Relaxed structures: CuCNS

Biaxial strain was applied to CuCNS in the (10-10) plane. Positive strain is tensile. The atoms and the rest of the lattice relaxed, so that the only stress is the imposed one.

CuCNS (P63mc), relaxed in optPBE-vdW (VASP):
{"group": "P6_3mc", "cell": {"a": 3.849, "c": 11.051}, "sites": [["C", "2b", "1/3", "2/3", 0.2799], ["Cu", "2b", "1/3", "2/3", 0.0007], ["N", "2b", "1/3", "2/3", 0.1735], ["S", "2b", "1/3", "2/3", 0.431]]}

CuCNS (P63mc), -1% biaxial strain in the (10-10) plane, relaxed in r2SCAN (our DFT code):
{"group": "Cmc2_1", "cell": {"a": 3.751, "b": 6.644, "c": 10.805}, "sites": [["C", "4a", 0, 0.3361, 0.7198], ["Cu", "4a", 0, 0.3326, 0.0012], ["N", "4a", 0, 0.3348, 0.8275], ["S", "4a", 0, 0.3378, 0.5664]]}

CuCNS (P63mc), -1% biaxial strain in the (10-10) plane, relaxed in PBEsol (our DFT code):
{"group": "Cmc2_1", "cell": {"a": 3.721, "b": 6.592, "c": 10.749}, "sites": [["C", "4a", 0, 0.3362, 0.7197], ["Cu", "4a", 0, 0.3321, 0.0014], ["N", "4a", 0, 0.3346, 0.8286], ["S", "4a", 0, 0.3383, 0.5652]]}

CuCNS (P63mc), -1% biaxial strain in the (10-10) plane, relaxed in optPBE-vdW (VASP):
{"group": "Cmc2_1", "cell": {"a": 3.811, "b": 6.749, "c": 10.939}, "sites": [["C", "4a", 0, 0.3363, 0.7196], ["Cu", "4a", 0, 0.3324, 0.001], ["N", "4a", 0, 0.3348, 0.827], ["S", "4a", 0, 0.3381, 0.5673]]}

CuCNS (P63mc), -0.5% biaxial strain in the (10-10) plane, relaxed in r2SCAN (our DFT code):
{"group": "Cmc2_1", "cell": {"a": 3.77, "b": 6.603, "c": 10.859}, "sites": [["C", "4a", 0, 0.3345, 0.72], ["Cu", "4a", 0, 0.3337, 0.0004], ["N", "4a", 0, 0.3343, 0.8272], ["S", "4a", 0, 0.3349, 0.5672]]}

CuCNS (P63mc), -0.5% biaxial strain in the (10-10) plane, relaxed in PBEsol (our DFT code):
{"group": "Cmc2_1", "cell": {"a": 3.739, "b": 6.55, "c": 10.803}, "sites": [["C", "4a", 0, 0.3348, 0.72], ["Cu", "4a", 0, 0.3326, 0.0006], ["N", "4a", 0, 0.3339, 0.8283], ["S", "4a", 0, 0.3359, 0.566]]}

CuCNS (P63mc), -0.5% biaxial strain in the (10-10) plane, relaxed in optPBE-vdW (VASP):
{"group": "Cmc2_1", "cell": {"a": 3.83, "b": 6.707, "c": 10.994}, "sites": [["C", "4a", 0, 0.3346, 0.7199], ["Cu", "4a", 0, 0.3334, 0.0001], ["N", "4a", 0, 0.3342, 0.8267], ["S", "4a", 0, 0.3352, 0.5682]]}

CuCNS (P63mc), +0.5% biaxial strain in the (10-10) plane, relaxed in r2SCAN (our DFT code):
{"group": "Cmc2_1", "cell": {"a": 3.808, "b": 6.524, "c": 10.968}, "sites": [["C", "4a", 0, 0.332, 0.7205], ["Cu", "4a", 0, 0.3337, 0.9988], ["N", "4a", 0, 0.3327, 0.8267], ["S", "4a", 0, 0.3311, 0.5688]]}

CuCNS (P63mc), +0.5% biaxial strain in the (10-10) plane, relaxed in PBEsol (our DFT code):
{"group": "Cmc2_1", "cell": {"a": 3.777, "b": 6.47, "c": 10.912}, "sites": [["C", "4a", 0, 0.3322, 0.7796], ["Cu", "4a", 0, 0.3329, 0.501], ["N", "4a", 0, 0.3323, 0.6722], ["S", "4a", 0, 0.3319, 0.9324]]}

CuCNS (P63mc), +0.5% biaxial strain in the (10-10) plane, relaxed in optPBE-vdW (VASP):
{"group": "Cmc2_1", "cell": {"a": 3.868, "b": 6.626, "c": 11.105}, "sites": [["C", "4a", 0, 0.3319, 0.7797], ["Cu", "4a", 0, 0.3339, 0.5015], ["N", "4a", 0, 0.3326, 0.6737], ["S", "4a", 0, 0.3309, 0.9302]]}

CuCNS (P63mc), +1% biaxial strain in the (10-10) plane, relaxed in r2SCAN (our DFT code):
{"group": "Cmc2_1", "cell": {"a": 3.827, "b": 6.486, "c": 11.023}, "sites": [["C", "4a", 0, 0.3309, 0.7207], ["Cu", "4a", 0, 0.3331, 0.998], ["N", "4a", 0, 0.3316, 0.8265], ["S", "4a", 0, 0.3298, 0.5697]]}

CuCNS (P63mc), +1% biaxial strain in the (10-10) plane, relaxed in PBEsol (our DFT code):
{"group": "Cmc2_1", "cell": {"a": 3.796, "b": 6.432, "c": 10.966}, "sites": [["C", "4a", 0, 0.3309, 0.7794], ["Cu", "4a", 0, 0.3328, 0.5018], ["N", "4a", 0, 0.3314, 0.6724], ["S", "4a", 0, 0.3301, 0.9316]]}

CuCNS (P63mc), +1% biaxial strain in the (10-10) plane, relaxed in optPBE-vdW (VASP):
{"group": "Cmc2_1", "cell": {"a": 3.888, "b": 6.587, "c": 11.16}, "sites": [["C", "4a", 0, 0.3307, 0.7794], ["Cu", "4a", 0, 0.3335, 0.5024], ["N", "4a", 0, 0.3316, 0.674], ["S", "4a", 0, 0.3294, 0.9293]]}

CuCNS (P63mc), +1% biaxial strain in the (10-10) plane, other dimensions held, relaxed in r2SCAN (our DFT code):
{"group": "Cmc2_1", "cell": {"a": 3.827, "b": 6.563, "c": 11.023}, "sites": [["C", "4a", 0, 0.3324, 0.7207], ["Cu", "4a", 0, 0.3323, 0.9983], ["N", "4a", 0, 0.3321, 0.8265], ["S", "4a", 0, 0.3327, 0.5695]]}

CuCNS (P63mc), +1% biaxial strain in the (10-10) plane, other dimensions held, relaxed in PBEsol (our DFT code):
{"group": "Cmc2_1", "cell": {"a": 3.796, "b": 6.51, "c": 10.966}, "sites": [["C", "4a", 0, 0.3322, 0.7794], ["Cu", "4a", 0, 0.3333, 0.5015], ["N", "4a", 0, 0.3326, 0.6724], ["S", "4a", 0, 0.3317, 0.9318]]}

CuCNS (P63mc), +1% biaxial strain in the (10-10) plane, other dimensions held, relaxed in optPBE-vdW (VASP):
{"group": "Cmc2_1", "cell": {"a": 3.888, "b": 6.667, "c": 11.16}, "sites": [["C", "4a", 0, 0.3323, 0.7795], ["Cu", "4a", 0, 0.3328, 0.5021], ["N", "4a", 0, 0.3323, 0.674], ["S", "4a", 0, 0.3321, 0.9295]]}
